Relaxed structures: In2Ga2AsSbP2

Hydrostatic pressure was applied to In2Ga2AsSbP2. The atoms and the lattice relaxed at each pressure.

In2Ga2AsSbP2 (Pm), relaxed in HSE06:
{"group": "Pm", "cell": {"a": 6.816, "b": 4.171, "c": 7.218, "beta": 90.17}, "sites": [["As", "1b", 0.3903, 0.5, 0.6855], ["Ga", "1a", 0.012, 0, 0.1416], ["Ga", "1a", 0.5098, 0, 0.8451], ["In", "1b", 0.0015, 0.5, 0.6908], ["In", "1b", 0.4757, 0.5, 0.3237], ["P", "1a", 0.3617, 0, 0.1457], ["P", "1a", 0.8632, 0, 0.8468], ["Sb", "1b", 0.8853, 0.5, 0.3208]]}

In2Ga2AsSbP2 (Pm), relaxed in r2SCAN+SOC:
{"group": "Pm", "cell": {"a": 6.816, "b": 4.166, "c": 7.213, "beta": 90.18}, "sites": [["As", "1b", 0.3908, 0.5, 0.686], ["Ga", "1a", 0.012, 0, 0.1412], ["Ga", "1a", 0.5099, 0, 0.8453], ["In", "1b", 0.0019, 0.5, 0.6911], ["In", "1b", 0.4758, 0.5, 0.3236], ["P", "1a", 0.3609, 0, 0.1447], ["P", "1a", 0.8625, 0, 0.8475], ["Sb", "1b", 0.8857, 0.5, 0.3205]]}

In2Ga2AsSbP2 (Pm), at 0.5 GPa, relaxed in HSE06:
{"group": "Pm", "cell": {"a": 6.8, "b": 4.16, "c": 7.2, "beta": 90.17}, "sites": [["As", "1b", 0.3904, 0.5, 0.6856], ["Ga", "1a", 0.0121, 0, 0.1415], ["Ga", "1a", 0.5098, 0, 0.845], ["In", "1b", 0.0016, 0.5, 0.6908], ["In", "1b", 0.4756, 0.5, 0.3239], ["P", "1a", 0.3617, 0, 0.1456], ["P", "1a", 0.8631, 0, 0.8468], ["Sb", "1b", 0.8852, 0.5, 0.3209]]}

In2Ga2AsSbP2 (Pm), at 0.5 GPa, relaxed in PBEsol:
{"group": "Pm", "cell": {"a": 6.772, "b": 4.14, "c": 7.172, "beta": 90.18}, "sites": [["As", "1b", 0.3912, 0.5, 0.6862], ["Ga", "1a", 0.0123, 0, 0.1406], ["Ga", "1a", 0.5101, 0, 0.8453], ["In", "1b", 0.0022, 0.5, 0.6912], ["In", "1b", 0.4747, 0.5, 0.3241], ["P", "1a", 0.3613, 0, 0.1449], ["P", "1a", 0.8625, 0, 0.8468], ["Sb", "1b", 0.8853, 0.5, 0.3209]]}

In2Ga2AsSbP2 (Pm), at 0.5 GPa, relaxed in r2SCAN:
{"group": "Pm", "cell": {"a": 6.8, "b": 4.156, "c": 7.197, "beta": 90.18}, "sites": [["As", "1b", 0.391, 0.5, 0.6861], ["Ga", "1a", 0.012, 0, 0.1412], ["Ga", "1a", 0.51, 0, 0.8452], ["In", "1b", 0.0021, 0.5, 0.6912], ["In", "1b", 0.4756, 0.5, 0.3237], ["P", "1a", 0.3609, 0, 0.1446], ["P", "1a", 0.8624, 0, 0.8475], ["Sb", "1b", 0.8856, 0.5, 0.3206]]}

In2Ga2AsSbP2 (Pm), at 0.5 GPa, relaxed in r2SCAN+SOC:
{"group": "Pm", "cell": {"a": 6.799, "b": 4.155, "c": 7.195, "beta": 90.18}, "sites": [["As", "1b", 0.3909, 0.5, 0.686], ["Ga", "1a", 0.012, 0, 0.1411], ["Ga", "1a", 0.51, 0, 0.8452], ["In", "1b", 0.0021, 0.5, 0.6911], ["In", "1b", 0.4757, 0.5, 0.3238], ["P", "1a", 0.3609, 0, 0.1447], ["P", "1a", 0.8624, 0, 0.8474], ["Sb", "1b", 0.8856, 0.5, 0.3206]]}

In2Ga2AsSbP2 (Pm), at 0.5 GPa, relaxed in HISS:
{"group": "Pm", "cell": {"a": 6.761, "b": 4.128, "c": 7.157, "beta": 90.17}, "sites": [["As", "1b", 0.3902, 0.5, 0.6854], ["Ga", "1a", 0.0122, 0, 0.1416], ["Ga", "1a", 0.5098, 0, 0.845], ["In", "1b", 0.0016, 0.5, 0.6906], ["In", "1b", 0.4758, 0.5, 0.324], ["P", "1a", 0.3618, 0, 0.1456], ["P", "1a", 0.8631, 0, 0.847], ["Sb", "1b", 0.8851, 0.5, 0.3209]]}

In2Ga2AsSbP2 (Pm), at 1 GPa, relaxed in HSE06:
{"group": "Pm", "cell": {"a": 6.784, "b": 4.149, "c": 7.182, "beta": 90.17}, "sites": [["As", "1b", 0.3905, 0.5, 0.6856], ["Ga", "1a", 0.0121, 0, 0.1415], ["Ga", "1a", 0.5099, 0, 0.845], ["In", "1b", 0.0018, 0.5, 0.6908], ["In", "1b", 0.4755, 0.5, 0.3239], ["P", "1a", 0.3617, 0, 0.1456], ["P", "1a", 0.863, 0, 0.8467], ["Sb", "1b", 0.8851, 0.5, 0.3209]]}

In2Ga2AsSbP2 (Pm), at 1 GPa, relaxed in PBEsol:
{"group": "Pm", "cell": {"a": 6.755, "b": 4.13, "c": 7.151, "beta": 90.18}, "sites": [["As", "1b", 0.3913, 0.5, 0.6862], ["Ga", "1a", 0.0122, 0, 0.1408], ["Ga", "1a", 0.5102, 0, 0.8451], ["In", "1b", 0.0023, 0.5, 0.6913], ["In", "1b", 0.4746, 0.5, 0.3241], ["P", "1a", 0.3613, 0, 0.1448], ["P", "1a", 0.8624, 0, 0.8467], ["Sb", "1b", 0.8852, 0.5, 0.321]]}

In2Ga2AsSbP2 (Pm), at 1 GPa, relaxed in r2SCAN:
{"group": "Pm", "cell": {"a": 6.785, "b": 4.145, "c": 7.179, "beta": 90.18}, "sites": [["As", "1b", 0.3911, 0.5, 0.6861], ["Ga", "1a", 0.012, 0, 0.1412], ["Ga", "1a", 0.5101, 0, 0.8452], ["In", "1b", 0.0022, 0.5, 0.6912], ["In", "1b", 0.4755, 0.5, 0.3238], ["P", "1a", 0.3609, 0, 0.1445], ["P", "1a", 0.8623, 0, 0.8474], ["Sb", "1b", 0.8855, 0.5, 0.3207]]}

In2Ga2AsSbP2 (Pm), at 1 GPa, relaxed in r2SCAN+SOC:
{"group": "Pm", "cell": {"a": 6.784, "b": 4.144, "c": 7.177, "beta": 90.18}, "sites": [["As", "1b", 0.391, 0.5, 0.6861], ["Ga", "1a", 0.0121, 0, 0.1411], ["Ga", "1a", 0.5101, 0, 0.8452], ["In", "1b", 0.0022, 0.5, 0.6911], ["In", "1b", 0.4756, 0.5, 0.3239], ["P", "1a", 0.3609, 0, 0.1446], ["P", "1a", 0.8623, 0, 0.8473], ["Sb", "1b", 0.8855, 0.5, 0.3207]]}

In2Ga2AsSbP2 (Pm), at 1 GPa, relaxed in HISS:
{"group": "Pm", "cell": {"a": 6.747, "b": 4.119, "c": 7.141, "beta": 90.17}, "sites": [["As", "1b", 0.3902, 0.5, 0.6854], ["Ga", "1a", 0.0122, 0, 0.1416], ["Ga", "1a", 0.5099, 0, 0.8449], ["In", "1b", 0.0017, 0.5, 0.6906], ["In", "1b", 0.4757, 0.5, 0.3241], ["P", "1a", 0.3618, 0, 0.1455], ["P", "1a", 0.863, 0, 0.8469], ["Sb", "1b", 0.885, 0.5, 0.321]]}

In2Ga2AsSbP2 (Pm), at 2 GPa, relaxed in HSE06:
{"group": "Pm", "cell": {"a": 6.754, "b": 4.129, "c": 7.148, "beta": 90.18}, "sites": [["As", "1b", 0.3907, 0.5, 0.6856], ["Ga", "1a", 0.0121, 0, 0.1415], ["Ga", "1a", 0.51, 0, 0.8448], ["In", "1b", 0.0021, 0.5, 0.6908], ["In", "1b", 0.4752, 0.5, 0.3241], ["P", "1a", 0.3617, 0, 0.1454], ["P", "1a", 0.8628, 0, 0.8466], ["Sb", "1b", 0.8849, 0.5, 0.3211]]}

In2Ga2AsSbP2 (Pm), at 2 GPa, relaxed in PBEsol:
{"group": "Pm", "cell": {"a": 6.724, "b": 4.11, "c": 7.111, "beta": 90.17}, "sites": [["As", "1b", 0.3914, 0.5, 0.6862], ["Ga", "1a", 0.0121, 0, 0.141], ["Ga", "1a", 0.5104, 0, 0.8449], ["In", "1b", 0.0026, 0.5, 0.6914], ["In", "1b", 0.4745, 0.5, 0.3241], ["P", "1a", 0.3613, 0, 0.1447], ["P", "1a", 0.8622, 0, 0.8466], ["Sb", "1b", 0.885, 0.5, 0.3211]]}

In2Ga2AsSbP2 (Pm), at 2 GPa, relaxed in r2SCAN:
{"group": "Pm", "cell": {"a": 6.755, "b": 4.125, "c": 7.145, "beta": 90.18}, "sites": [["As", "1b", 0.3913, 0.5, 0.6862], ["Ga", "1a", 0.0121, 0, 0.1412], ["Ga", "1a", 0.5102, 0, 0.845], ["In", "1b", 0.0025, 0.5, 0.6912], ["In", "1b", 0.4753, 0.5, 0.324], ["P", "1a", 0.3609, 0, 0.1444], ["P", "1a", 0.8621, 0, 0.8473], ["Sb", "1b", 0.8853, 0.5, 0.3208]]}

In2Ga2AsSbP2 (Pm), at 2 GPa, relaxed in r2SCAN+SOC:
{"group": "Pm", "cell": {"a": 6.754, "b": 4.124, "c": 7.143, "beta": 90.18}, "sites": [["As", "1b", 0.3912, 0.5, 0.6861], ["Ga", "1a", 0.0121, 0, 0.1411], ["Ga", "1a", 0.5102, 0, 0.845], ["In", "1b", 0.0025, 0.5, 0.6912], ["In", "1b", 0.4753, 0.5, 0.324], ["P", "1a", 0.3609, 0, 0.1445], ["P", "1a", 0.8621, 0, 0.8472], ["Sb", "1b", 0.8853, 0.5, 0.3209]]}

In2Ga2AsSbP2 (Pm), at 2 GPa, relaxed in HISS:
{"group": "Pm", "cell": {"a": 6.72, "b": 4.101, "c": 7.11, "beta": 90.17}, "sites": [["As", "1b", 0.3904, 0.5, 0.6855], ["Ga", "1a", 0.0122, 0, 0.1416], ["Ga", "1a", 0.51, 0, 0.8447], ["In", "1b", 0.002, 0.5, 0.6906], ["In", "1b", 0.4755, 0.5, 0.3242], ["P", "1a", 0.3618, 0, 0.1454], ["P", "1a", 0.8629, 0, 0.8468], ["Sb", "1b", 0.8848, 0.5, 0.3211]]}
